Computed properties of Ba2Cu2PAs (P-6m2)

This crystal was built from Ca2Cu2PAs (P-6m2) by replacing Ca by Ba.

Method
r2SCAN: meta-GGA DFT (VASP), gave the structure
PBEsol: plane-wave DFT (GPAW), relaxed for itself
PET-MAD-S 1.6: machine-learned potential, relaxed for itself
OFR2: meta-GGA DFT (VASP), relaxed for itself

Computing times, on virtual CPUs of a shared Intel Xeon server
Method | k-points | One run
r2SCAN (VASP) | 12×12×5 | not given
PBEsol (GPAW) | 12×12×5 | 2.4 min on 2 CPUs
OFR2 (VASP) | 12×12×5 | not given
rSCAN (GPAW) | 12×12×5 | 2.7 min on 6 CPUs
HSE06 (VASP) | 10×10×4 | not given
PET-MAD-S 1.6 | n/a | under 1 s on 1 CPU
One run is the wall time to compute the 6-atom cell from scratch, at fixed geometry with those k-points, plus any analysis of its bands, orbitals and charges, which differs between methods. HSE06 (VASP) takes its exact exchange from every second k-point along each axis.

The formation energy's elemental references include orthorhombic P. Optical values are for the mean permittivity over polarisations, from direct transitions, broadened by 0.1 eV or more, and lack excitons, local fields and phonons. They have a k-mesh of their own (20×20×8), which can leave them a few per cent off. Free electrons have Gaussian fillings of 0.2 eV here, and an assumed damping of 0.1 eV. In tests on known metals, the reflectance of orange or red light was typically 5 points off, but up to 30 in coloured ones such as copper and gold. In tests on known crystals, the index and extinction at 193 nm were typically 0.1 off, and at times 0.6. OFR2 is an orbital-free form of r2SCAN, made for metals, which takes the density's Laplacian in place of the kinetic energy density. The density of states is a broadened average over interpolated bands, and can be 20% or more from the value at the Fermi level itself.

Structure
data_Ba2Cu2PAs
_symmetry_space_group_name_H-M 'P-6m2'
_symmetry_Int_Tables_number 187
_cell_length_a 4.269
_cell_length_b 4.269
_cell_length_c 9.214
_cell_angle_alpha 90
_cell_angle_beta 90
_cell_angle_gamma 120
loop_
_atom_site_label
_atom_site_fract_x
_atom_site_fract_y
_atom_site_fract_z
P1 0.6667 0.3333 0
Ba1 0 0 0.2461
Cu1 0.3333 0.6667 0
Cu2 0.6667 0.3333 0.5
As1 0.3333 0.6667 0.5

Properties
Property | r2SCAN | PBEsol | PET-MAD-S 1.6 | OFR2
Formation energy (eV/atom) | −0.895 | −0.757 | −0.905 | n/a
Volume per atom (Å³) | 24.24 | 23.58 | 24.23 | 23.49
Reflectance at 589 nm (%) | 40.9 | 40.6 | n/a | 41.8
Refractive index at 589 nm | 3.70 | 3.27 | n/a | 3.47
Extinction coefficient at 193 nm | 1.79 | 1.69 | n/a | 1.68
Bulk modulus (GPa) | n/a | n/a | 57 | n/a
Density of states at E_F (states/eV per atom) | 0.10 | 0.17 | n/a | 0.13

It has no band gap in r2SCAN.

Stability
At 0 K, PET-MAD-S 1.6 finds no imaginary vibration in a supercell of 24 atoms.